Relaxed structures: Co9AgCu2

Biaxial strain was applied to Co9AgCu2 in the (001) plane. Positive strain is tensile. Indices refer to the conventional cell of the ordered crystal (P-1). On the tetragonal axes of the simpler crystal in which Cu and Ag aren't told apart, (001) is of the type {101}. The atoms and the rest of the lattice relaxed, so that the only stress is the imposed one.

Co9AgCu2 (P-1), spin-polarized, relaxed in PBEsol:
{"group": "P-1", "cell": {"a": 4.34, "b": 6.641, "c": 9.668, "alpha": 101.17, "beta": 90.26, "gamma": 102.6}, "sites": [["Ag", "2i", 0.3316, 0.5013, 0.8331], ["Co", "2i", 0.0433, 0.1249, 0.4186], ["Co", "2i", 0.0984, 0.7544, 0.3375], ["Co", "2i", 0.1259, 0.3672, 0.2574], ["Co", "2i", 0.2148, 0.6411, 0.0871], ["Co", "2i", 0.2276, 0.2408, 0.0027], ["Co", "2i", 0.2933, 0.8872, 0.9187], ["Co", "2i", 0.3724, 0.1169, 0.747], ["Co", "2i", 0.4143, 0.7568, 0.6621], ["Co", "2i", 0.4598, 0.3718, 0.5764], ["Cu", "1f", 0.5, 0, 0.5], ["Cu", "1g", 0, 0.5, 0.5], ["Cu", "2i", 0.1689, 0.0024, 0.1709]]}

Co9AgCu2 (P-1), spin-polarized, relaxed in HSE06:
{"group": "P-1", "cell": {"a": 4.441, "b": 6.965, "c": 10.238, "alpha": 76.63, "beta": 89.4, "gamma": 78.14}, "sites": [["Ag", "2i", 0.1696, 0.5004, 0.6667], ["Co", "2i", 0.0428, 0.3721, 0.9216], ["Co", "2i", 0.0841, 0.7541, 0.8371], ["Co", "2i", 0.1315, 0.117, 0.7543], ["Co", "2i", 0.2049, 0.884, 0.5832], ["Co", "2i", 0.2642, 0.2423, 0.4974], ["Co", "2i", 0.2838, 0.6375, 0.4129], ["Co", "2i", 0.3751, 0.369, 0.2446], ["Co", "2i", 0.408, 0.7532, 0.1626], ["Co", "2i", 0.4576, 0.1246, 0.0814], ["Cu", "1a", 0, 0, 0], ["Cu", "1e", 0.5, 0.5, 0], ["Cu", "2i", 0.3315, 0.001, 0.33]]}

Co9AgCu2 (P-1), -0.5% biaxial strain in the (001) plane, spin-polarized, relaxed in PBEsol:
{"group": "P-1", "cell": {"a": 4.318, "b": 6.608, "c": 9.728, "alpha": 78.73, "beta": 89.92, "gamma": 77.41}, "sites": [["Ag", "2i", 0.1693, 0.5014, 0.6669], ["Co", "2i", 0.0407, 0.3721, 0.9231], ["Co", "2i", 0.0848, 0.7563, 0.8382], ["Co", "2i", 0.1268, 0.1167, 0.7532], ["Co", "2i", 0.2057, 0.8883, 0.5812], ["Co", "2i", 0.2735, 0.2422, 0.4966], ["Co", "2i", 0.283, 0.6413, 0.4133], ["Co", "2i", 0.3744, 0.3678, 0.2421], ["Co", "2i", 0.4021, 0.7545, 0.1624], ["Co", "2i", 0.4568, 0.1247, 0.0815], ["Cu", "1a", 0, 0, 0], ["Cu", "1e", 0.5, 0.5, 0], ["Cu", "2i", 0.332, 0.0025, 0.3291]]}

Co9AgCu2 (P-1), -0.5% biaxial strain in the (001) plane, spin-polarized, relaxed in HSE06:
{"group": "P-1", "cell": {"a": 4.419, "b": 6.932, "c": 10.294, "alpha": 76.58, "beta": 89.12, "gamma": 78.13}, "sites": [["Ag", "2i", 0.1696, 0.5003, 0.6668], ["Co", "2i", 0.0435, 0.3722, 0.9215], ["Co", "2i", 0.0835, 0.7536, 0.8371], ["Co", "2i", 0.1294, 0.1169, 0.7545], ["Co", "2i", 0.205, 0.884, 0.583], ["Co", "2i", 0.264, 0.2427, 0.4977], ["Co", "2i", 0.283, 0.6372, 0.4137], ["Co", "2i", 0.3761, 0.3694, 0.244], ["Co", "2i", 0.4087, 0.7534, 0.1625], ["Co", "2i", 0.4575, 0.1243, 0.0817], ["Cu", "1a", 0, 0, 0], ["Cu", "1e", 0.5, 0.5, 0], ["Cu", "2i", 0.3323, 0.0012, 0.3301]]}

Co9AgCu2 (P-1), -1% biaxial strain in the (001) plane, spin-polarized, relaxed in PBEsol:
{"group": "P-1", "cell": {"a": 4.297, "b": 6.575, "c": 9.781, "alpha": 78.65, "beta": 89.62, "gamma": 77.4}, "sites": [["Ag", "2i", 0.1695, 0.5013, 0.667], ["Co", "2i", 0.0412, 0.3723, 0.9227], ["Co", "2i", 0.0835, 0.7556, 0.8385], ["Co", "2i", 0.1264, 0.1162, 0.7534], ["Co", "2i", 0.2053, 0.8889, 0.5811], ["Co", "2i", 0.2736, 0.2432, 0.4962], ["Co", "2i", 0.2818, 0.6412, 0.4139], ["Co", "2i", 0.3754, 0.3681, 0.2418], ["Co", "2i", 0.4023, 0.7544, 0.1625], ["Co", "2i", 0.4571, 0.1245, 0.0816], ["Cu", "1a", 0, 0, 0], ["Cu", "1e", 0.5, 0.5, 0], ["Cu", "2i", 0.3325, 0.0026, 0.3292]]}

Co9AgCu2 (P-1), -1% biaxial strain in the (001) plane, spin-polarized, relaxed in HSE06:
{"group": "P-1", "cell": {"a": 4.397, "b": 6.897, "c": 10.352, "alpha": 76.5, "beta": 88.85, "gamma": 78.12}, "sites": [["Ag", "2i", 0.1699, 0.5004, 0.6669], ["Co", "2i", 0.0442, 0.3725, 0.9213], ["Co", "2i", 0.0829, 0.7533, 0.8373], ["Co", "2i", 0.1283, 0.1167, 0.7547], ["Co", "2i", 0.2046, 0.8849, 0.5829], ["Co", "2i", 0.2651, 0.2434, 0.4974], ["Co", "2i", 0.2817, 0.637, 0.4142], ["Co", "2i", 0.3767, 0.3698, 0.2433], ["Co", "2i", 0.4086, 0.7533, 0.1625], ["Co", "2i", 0.4575, 0.124, 0.0818], ["Cu", "1a", 0, 0, 0], ["Cu", "1e", 0.5, 0.5, 0], ["Cu", "2i", 0.333, 0.0013, 0.33]]}

Co9AgCu2 (P-1), -1.5% biaxial strain in the (001) plane, spin-polarized, relaxed in PBEsol:
{"group": "P-1", "cell": {"a": 4.275, "b": 6.541, "c": 9.838, "alpha": 78.61, "beta": 89.36, "gamma": 77.4}, "sites": [["Ag", "2i", 0.1703, 0.5014, 0.667], ["Co", "2i", 0.0418, 0.3725, 0.9223], ["Co", "2i", 0.0827, 0.755, 0.8389], ["Co", "2i", 0.1259, 0.1159, 0.7537], ["Co", "2i", 0.2044, 0.8899, 0.581], ["Co", "2i", 0.2745, 0.2444, 0.4954], ["Co", "2i", 0.2799, 0.6414, 0.4144], ["Co", "2i", 0.3757, 0.3685, 0.2413], ["Co", "2i", 0.4027, 0.7545, 0.1625], ["Co", "2i", 0.4573, 0.1243, 0.0817], ["Cu", "1a", 0, 0, 0], ["Cu", "1e", 0.5, 0.5, 0], ["Cu", "2i", 0.3332, 0.0026, 0.3291]]}

Co9AgCu2 (P-1), -1.5% biaxial strain in the (001) plane, spin-polarized, relaxed in HSE06:
{"group": "P-1", "cell": {"a": 4.375, "b": 6.863, "c": 10.411, "alpha": 76.41, "beta": 88.6, "gamma": 78.11}, "sites": [["Ag", "2i", 0.1702, 0.5005, 0.667], ["Co", "2i", 0.045, 0.3727, 0.9211], ["Co", "2i", 0.0822, 0.753, 0.8375], ["Co", "2i", 0.1275, 0.1164, 0.7549], ["Co", "2i", 0.2044, 0.8856, 0.5828], ["Co", "2i", 0.2658, 0.2441, 0.4972], ["Co", "2i", 0.2805, 0.6368, 0.4147], ["Co", "2i", 0.3773, 0.3702, 0.2428], ["Co", "2i", 0.4086, 0.7533, 0.1626], ["Co", "2i", 0.4576, 0.1236, 0.082], ["Cu", "1a", 0, 0, 0], ["Cu", "1e", 0.5, 0.5, 0], ["Cu", "2i", 0.3335, 0.0014, 0.33]]}

Co9AgCu2 (P-1), -1.5% biaxial strain in the (001) plane, other dimensions held, spin-polarized, relaxed in PBEsol:
{"group": "P-1", "cell": {"a": 4.275, "b": 6.542, "c": 9.662, "alpha": 101.01, "beta": 90.25, "gamma": 102.6}, "sites": [["Ag", "2i", 0.3315, 0.5011, 0.8331], ["Co", "2i", 0.0429, 0.1246, 0.4185], ["Co", "2i", 0.0973, 0.7545, 0.3375], ["Co", "2i", 0.1249, 0.3679, 0.2576], ["Co", "2i", 0.2155, 0.6403, 0.086], ["Co", "2i", 0.2282, 0.2415, 0.0031], ["Co", "2i", 0.294, 0.8874, 0.9185], ["Co", "2i", 0.3727, 0.1167, 0.7466], ["Co", "2i", 0.416, 0.7558, 0.6617], ["Co", "2i", 0.4591, 0.3722, 0.5773], ["Cu", "1f", 0.5, 0, 0.5], ["Cu", "1g", 0, 0.5, 0.5], ["Cu", "2i", 0.1683, 0.0023, 0.1709]]}

Co9AgCu2 (P-1), -1.5% biaxial strain in the (001) plane, other dimensions held, spin-polarized, relaxed in HSE06:
{"group": "P-1", "cell": {"a": 4.375, "b": 6.862, "c": 10.235, "alpha": 76.78, "beta": 89.38, "gamma": 78.12}, "sites": [["Ag", "2i", 0.1691, 0.5003, 0.6669], ["Co", "2i", 0.0437, 0.3725, 0.9212], ["Co", "2i", 0.083, 0.7536, 0.8374], ["Co", "2i", 0.1295, 0.1168, 0.7545], ["Co", "2i", 0.2049, 0.8843, 0.5831], ["Co", "2i", 0.2644, 0.2426, 0.4974], ["Co", "2i", 0.2836, 0.6367, 0.4142], ["Co", "2i", 0.3764, 0.3694, 0.2439], ["Co", "2i", 0.4085, 0.7531, 0.1627], ["Co", "2i", 0.4577, 0.1241, 0.0816], ["Cu", "1a", 0, 0, 0], ["Cu", "1e", 0.5, 0.5, 0], ["Cu", "2i", 0.3323, 0.0011, 0.33]]}
